Relaxed structures: BiNbO4

In BiNbO4, one Nb atom in 4 (site 2 of 2) was replaced by Mo, Hf or Ta. All runs used one cell of 24 atoms, in which the atoms and the lattice relaxed.

BiNbO4 (P-1), relaxed in r2SCAN+D3(BJ)-ATM:
{"group": "P-1", "cell": {"a": 5.531, "b": 7.625, "c": 7.928, "alpha": 102.25, "beta": 90.22, "gamma": 92.85}, "sites": [["Bi", "2i", 0.2166, 0.1687, 0.8754], ["Bi", "2i", 0.2644, 0.1224, 0.3739], ["Nb", "2i", 0.255, 0.6759, 0.8218], ["Nb", "2i", 0.277, 0.655, 0.3213], ["O", "2i", 0.0386, 0.8441, 0.3551], ["O", "2i", 0.0583, 0.8948, 0.8241], ["O", "2i", 0.0635, 0.4519, 0.2833], ["O", "2i", 0.1996, 0.6704, 0.0497], ["O", "2i", 0.3456, 0.6802, 0.5538], ["O", "2i", 0.4196, 0.4476, 0.7725], ["O", "2i", 0.4595, 0.1691, 0.1371], ["O", "2i", 0.4933, 0.1039, 0.6774]]}

Mo substituting for Nb (site 2 of 2) in BiNbO4 (P-1), 1 in 4, relaxed in r2SCAN:
24
Lattice="5.5991 -0.3157 0.0599 -0.0577 7.712 0.034 0.0113 1.7774 7.5296" pbc="T T T"
O 4.4 2.387 0.414
Bi 1.146 1.428 0.839
O 3.041 6.515 1.076
O 0.303 7.171 1.271
Nb 1.448 5.507 1.536
O 2.346 3.756 1.797
O 5.232 4.401 2.147
Nb 4.051 2.985 2.279
O 2.657 1.196 2.495
O 5.302 1.462 2.757
Bi 4.041 7.273 3.019
O 1.81 5.939 3.452
O 3.69 3.195 4.201
Bi 1.573 1.883 4.565
O 0.304 7.677 4.882
O 2.901 7.945 5.147
Mo 1.508 6.21 5.338
O 0.294 4.865 5.479
O 3.136 5.411 5.813
Nb 4.102 3.645 6.087
O 5.229 2.019 6.317
O 2.524 2.678 6.552
Bi 4.412 7.767 6.82
O 1.183 6.769 7.198

Mo substituting for Nb (site 2 of 2) in BiNbO4 (P-1), 1 in 4, relaxed in PBEsol:
24
Lattice="5.5553 -0.3069 0.0504 -0.0464 7.6868 0.0114 0 1.7496 7.5005" pbc="T T T"
O 4.422 2.378 0.406
Bi 1.12 1.434 0.81
O 3.005 6.475 1.04
O 0.271 7.138 1.253
Nb 1.424 5.477 1.532
O 2.297 3.708 1.735
O 5.168 4.409 2.133
Nb 4.008 2.961 2.247
O 2.648 1.199 2.474
O 5.275 1.479 2.771
Bi 4.023 7.232 2.989
O 1.828 5.892 3.422
O 3.633 3.209 4.168
Bi 1.535 1.876 4.535
O 0.281 7.617 4.811
O 2.861 7.891 5.109
Mo 1.508 6.19 5.311
O 0.316 4.818 5.434
O 3.144 5.406 5.813
Nb 4.081 3.63 6.031
O 5.217 2.006 6.262
O 2.513 2.671 6.529
Bi 4.398 7.719 6.789
O 1.13 6.736 7.143

Mo substituting for Nb (site 2 of 2) in BiNbO4 (P-1), 1 in 4, relaxed in r2SCAN+D3(BJ)-ATM:
24
Lattice="5.5808 -0.3104 0.0595 -0.0523 7.675 0.0336 0.0121 1.7686 7.5162" pbc="T T T"
O 4.397 2.381 0.415
Bi 1.149 1.438 0.835
O 3.033 6.484 1.068
O 0.3 7.145 1.276
Nb 1.44 5.485 1.533
O 2.324 3.725 1.787
O 5.203 4.4 2.149
Nb 4.035 2.973 2.28
O 2.655 1.189 2.489
O 5.292 1.466 2.761
Bi 4.042 7.228 3.011
O 1.817 5.905 3.444
O 3.671 3.193 4.194
Bi 1.559 1.887 4.557
O 0.301 7.634 4.862
O 2.889 7.911 5.139
Mo 1.511 6.183 5.326
O 0.312 4.823 5.465
O 3.148 5.4 5.809
Nb 4.1 3.628 6.078
O 5.22 2.002 6.3
O 2.521 2.666 6.544
Bi 4.397 7.715 6.809
O 1.173 6.737 7.182

Hf substituting for Nb (site 2 of 2) in BiNbO4 (P-1), 1 in 4, spin-polarized, relaxed in r2SCAN:
24
Lattice="5.5009 -0.2561 0.0707 0.0264 7.7079 -0.1383 0.0347 1.606 7.641" pbc="T T T"
O 4.504 2.414 0.417
O 3.033 6.365 0.812
Bi 1.203 1.42 0.909
O 0.389 7.16 1.265
Nb 1.427 5.416 1.392
O 2.314 3.677 1.583
O 5.151 4.453 2.199
O 2.754 1.217 2.442
Nb 3.991 2.994 2.443
O 5.294 1.582 2.814
Bi 4.119 7.218 2.813
O 1.981 5.883 3.232
O 3.512 3.261 4.234
O 0.11 7.479 4.718
Bi 1.493 1.943 4.822
O 2.802 7.868 5.127
Hf 1.545 6.067 5.195
O 0.429 4.397 5.366
O 3.348 5.431 6.016
Nb 4.201 3.7 6.269
O 5.247 1.84 6.409
O 2.619 2.628 6.622
Bi 4.399 7.609 6.611
O 0.878 6.673 7.171

Hf substituting for Nb (site 2 of 2) in BiNbO4 (P-1), 1 in 4, spin-polarized, relaxed in PBEsol:
24
Lattice="5.4695 -0.2542 0.0647 0.0281 7.6768 -0.1781 0.0251 1.5594 7.5981" pbc="T T T"
O 4.513 2.414 0.414
O 2.993 6.34 0.777
Bi 1.177 1.417 0.879
O 0.36 7.11 1.209
Nb 1.404 5.388 1.348
O 2.277 3.625 1.533
O 5.1 4.458 2.18
O 2.728 1.213 2.44
Nb 3.955 2.98 2.41
O 5.271 1.59 2.815
Bi 4.069 7.162 2.786
O 2.003 5.827 3.181
O 3.466 3.25 4.207
O 0.129 7.422 4.639
Bi 1.464 1.896 4.749
O 2.802 7.797 5.035
Hf 1.544 5.999 5.139
O 0.429 4.328 5.287
O 3.344 5.394 5.979
Nb 4.177 3.646 6.21
O 5.219 1.82 6.359
O 2.6 2.593 6.592
Bi 4.376 7.539 6.556
O 0.871 6.577 7.092

Hf substituting for Nb (site 2 of 2) in BiNbO4 (P-1), 1 in 4, spin-polarized, relaxed in r2SCAN+D3(BJ)-ATM:
24
Lattice="5.4882 -0.2549 0.0703 0.0267 7.6813 -0.1408 0.0344 1.5975 7.6178" pbc="T T T"
O 4.499 2.408 0.421
O 3.021 6.347 0.798
Bi 1.203 1.422 0.896
O 0.385 7.138 1.253
Nb 1.421 5.403 1.385
O 2.302 3.657 1.57
O 5.131 4.452 2.197
O 2.743 1.213 2.442
Nb 3.98 2.987 2.434
O 5.283 1.582 2.817
Bi 4.111 7.19 2.814
O 1.986 5.856 3.219
O 3.494 3.259 4.225
O 0.117 7.453 4.694
Bi 1.485 1.932 4.793
O 2.806 7.836 5.1
Hf 1.545 6.039 5.18
O 0.433 4.368 5.339
O 3.347 5.416 6.006
Nb 4.192 3.678 6.248
O 5.236 1.831 6.392
O 2.614 2.61 6.607
Bi 4.389 7.574 6.595
O 0.868 6.637 7.142

Ta substituting for Nb (site 2 of 2) in BiNbO4 (P-1), 1 in 4, relaxed in r2SCAN:
24
Lattice="5.5443 -0.2826 0.0664 -0.0138 7.66 -0.0248 0.0252 1.7108 7.7416" pbc="T T T"
O 4.428 2.386 0.42
Bi 1.201 1.425 0.973
O 2.986 6.447 1.081
O 0.315 7.126 1.333
Nb 1.416 5.402 1.399
O 2.336 3.706 1.782
O 5.198 4.404 2.232
O 2.741 1.206 2.52
Nb 4.015 2.98 2.517
O 5.33 1.523 2.795
Bi 4.065 7.158 2.915
O 1.903 5.892 3.463
O 3.646 3.199 4.315
Bi 1.484 1.937 4.873
O 0.216 7.565 4.988
Ta 1.543 6.123 5.282
O 2.801 7.871 5.274
O 0.358 4.682 5.546
O 3.215 5.374 5.994
O 5.239 1.955 6.437
Nb 4.152 3.693 6.391
O 2.574 2.641 6.7
Bi 4.363 7.664 6.816
O 1.143 6.7 7.354

Ta substituting for Nb (site 2 of 2) in BiNbO4 (P-1), 1 in 4, relaxed in PBEsol:
24
Lattice="5.5181 -0.2797 0.0568 -0.0098 7.648 -0.0649 0.0115 1.6672 7.6403" pbc="T T T"
O 4.46 2.39 0.418
Bi 1.172 1.423 0.911
O 2.961 6.42 0.998
O 0.296 7.095 1.274
Nb 1.403 5.39 1.37
O 2.307 3.666 1.685
O 5.158 4.412 2.203
Nb 3.985 2.971 2.449
O 2.711 1.211 2.493
O 5.296 1.529 2.796
Bi 4.044 7.146 2.882
O 1.929 5.832 3.371
O 3.58 3.206 4.254
Bi 1.472 1.9 4.754
O 0.211 7.506 4.833
Ta 1.535 6.079 5.202
O 2.794 7.817 5.152
O 0.363 4.615 5.423
O 3.213 5.361 5.937
O 5.221 1.932 6.345
Nb 4.132 3.651 6.275
O 2.562 2.619 6.631
Bi 4.359 7.613 6.727
O 1.073 6.643 7.206

Ta substituting for Nb (site 2 of 2) in BiNbO4 (P-1), 1 in 4, relaxed in r2SCAN+D3(BJ)-ATM:
24
Lattice="5.5319 -0.2815 0.0645 -0.0136 7.6348 -0.0247 0.0229 1.705 7.7017" pbc="T T T"
O 4.428 2.382 0.424
Bi 1.2 1.431 0.953
O 2.979 6.43 1.062
O 0.312 7.108 1.321
Nb 1.412 5.392 1.396
O 2.323 3.687 1.764
O 5.178 4.405 2.227
O 2.731 1.202 2.51
Nb 4.005 2.972 2.5
O 5.319 1.523 2.796
Bi 4.061 7.135 2.912
O 1.908 5.866 3.438
O 3.625 3.195 4.299
Bi 1.475 1.932 4.833
O 0.212 7.535 4.944
O 2.796 7.845 5.242
Ta 1.539 6.101 5.258
O 0.363 4.65 5.509
O 3.214 5.363 5.969
O 5.227 1.943 6.407
Nb 4.142 3.673 6.354
O 2.566 2.629 6.677
Bi 4.352 7.628 6.794
O 1.128 6.673 7.308
